Relaxed structures: Pt2Re2Se5Te3

In Pt2Re2Se5Te3, every Pt atom was replaced by Nb, Sn or Ta. Each began in the structure of Pt2Re2Se5Te3, and the atoms and the lattice relaxed within its symmetry.

Nb2Re2Se5Te3 (P3m1), held on the lattice of Pt2Re2Se5Te3, spin-polarized, relaxed in rev-vdW-DF2 (VASP):
{"group": "P3m1", "cell": {"a": 3.555, "c": 24.748}, "sites": [["Nb", "1a", 0, 0, 0.3764], ["Nb", "1c", "2/3", "1/3", 0.6188], ["Re", "1a", 0, 0, 0.8757], ["Re", "1c", "2/3", "1/3", 0.125], ["Se", "1a", 0, 0, 0.555], ["Se", "1c", "2/3", "1/3", 0.3101], ["Se", "1c", "2/3", "1/3", 0.4416], ["Se", "1c", "2/3", "1/3", 0.8141], ["Se", "1c", "2/3", "1/3", 0.9363], ["Te", "1a", 0, 0, 0.0552], ["Te", "1a", 0, 0, 0.196], ["Te", "1a", 0, 0, 0.6958]]}
